Relaxed structures: In3Al3N4P2

Hydrostatic pressure was applied to In3Al3N4P2. The atoms and the lattice relaxed at each pressure.

In3Al3N4P2 (P3m1), at 3 GPa, relaxed in r2SCAN (VASP):
{"group": "P3m1", "cell": {"a": 3.491, "c": 17.732}, "sites": [["Al", "1a", 0, 0, 0.333], ["Al", "1a", 0, 0, 0.6888], ["Al", "1c", "2/3", "1/3", 0.1459], ["In", "1a", 0, 0, 0.9997], ["In", "1c", "2/3", "1/3", 0.4826], ["In", "1c", "2/3", "1/3", 0.838], ["N", "1a", 0, 0, 0.8781], ["N", "1c", "2/3", "1/3", 0.0408], ["N", "1c", "2/3", "1/3", 0.3604], ["N", "1c", "2/3", "1/3", 0.7139], ["P", "1a", 0, 0, 0.2021], ["P", "1a", 0, 0, 0.5566]]}

In3Al3N4P2 (P3m1), at 3 GPa, relaxed in PBE (GPAW):
{"group": "P3m1", "cell": {"a": 3.512, "c": 17.867}, "sites": [["Al", "1a", 0, 0, 0.3332], ["Al", "1a", 0, 0, 0.6895], ["Al", "1c", "2/3", "1/3", 0.1457], ["In", "1a", 0, 0, 0.9996], ["In", "1c", "2/3", "1/3", 0.482], ["In", "1c", "2/3", "1/3", 0.8381], ["N", "1a", 0, 0, 0.878], ["N", "1c", "2/3", "1/3", 0.0402], ["N", "1c", "2/3", "1/3", 0.3604], ["N", "1c", "2/3", "1/3", 0.714], ["P", "1a", 0, 0, 0.2022], ["P", "1a", 0, 0, 0.557]]}

In3Al3N4P2 (P3m1), at 6 GPa, relaxed in r2SCAN (VASP):
{"group": "P3m1", "cell": {"a": 3.463, "c": 17.636}, "sites": [["Al", "1a", 0, 0, 0.3331], ["Al", "1a", 0, 0, 0.6889], ["Al", "1c", "2/3", "1/3", 0.146], ["In", "1a", 0, 0, 0.9995], ["In", "1c", "2/3", "1/3", 0.4824], ["In", "1c", "2/3", "1/3", 0.8377], ["N", "1a", 0, 0, 0.8781], ["N", "1c", "2/3", "1/3", 0.0408], ["N", "1c", "2/3", "1/3", 0.3603], ["N", "1c", "2/3", "1/3", 0.7136], ["P", "1a", 0, 0, 0.2025], ["P", "1a", 0, 0, 0.5571]]}

In3Al3N4P2 (P3m1), at 6 GPa, relaxed in PBE (GPAW):
{"group": "P3m1", "cell": {"a": 3.48, "c": 17.767}, "sites": [["Al", "1a", 0, 0, 0.3334], ["Al", "1a", 0, 0, 0.6895], ["Al", "1c", "2/3", "1/3", 0.1457], ["In", "1a", 0, 0, 0.9993], ["In", "1c", "2/3", "1/3", 0.4818], ["In", "1c", "2/3", "1/3", 0.8377], ["N", "1a", 0, 0, 0.878], ["N", "1c", "2/3", "1/3", 0.0403], ["N", "1c", "2/3", "1/3", 0.3603], ["N", "1c", "2/3", "1/3", 0.7137], ["P", "1a", 0, 0, 0.2028], ["P", "1a", 0, 0, 0.5575]]}

In3Al3N4P2 (P3m1), at 9 GPa, relaxed in r2SCAN (VASP):
{"group": "P3m1", "cell": {"a": 3.437, "c": 17.55}, "sites": [["Al", "1a", 0, 0, 0.3333], ["Al", "1a", 0, 0, 0.6889], ["Al", "1c", "2/3", "1/3", 0.146], ["In", "1a", 0, 0, 0.9994], ["In", "1c", "2/3", "1/3", 0.4822], ["In", "1c", "2/3", "1/3", 0.8373], ["N", "1a", 0, 0, 0.878], ["N", "1c", "2/3", "1/3", 0.0409], ["N", "1c", "2/3", "1/3", 0.3602], ["N", "1c", "2/3", "1/3", 0.7133], ["P", "1a", 0, 0, 0.203], ["P", "1a", 0, 0, 0.5574]]}

In3Al3N4P2 (P3m1), at 9 GPa, relaxed in PBE (GPAW):
{"group": "P3m1", "cell": {"a": 3.451, "c": 17.681}, "sites": [["Al", "1a", 0, 0, 0.3337], ["Al", "1a", 0, 0, 0.6896], ["Al", "1c", "2/3", "1/3", 0.1457], ["In", "1a", 0, 0, 0.999], ["In", "1c", "2/3", "1/3", 0.4816], ["In", "1c", "2/3", "1/3", 0.8372], ["N", "1a", 0, 0, 0.8779], ["N", "1c", "2/3", "1/3", 0.0404], ["N", "1c", "2/3", "1/3", 0.3602], ["N", "1c", "2/3", "1/3", 0.7134], ["P", "1a", 0, 0, 0.2034], ["P", "1a", 0, 0, 0.5579]]}
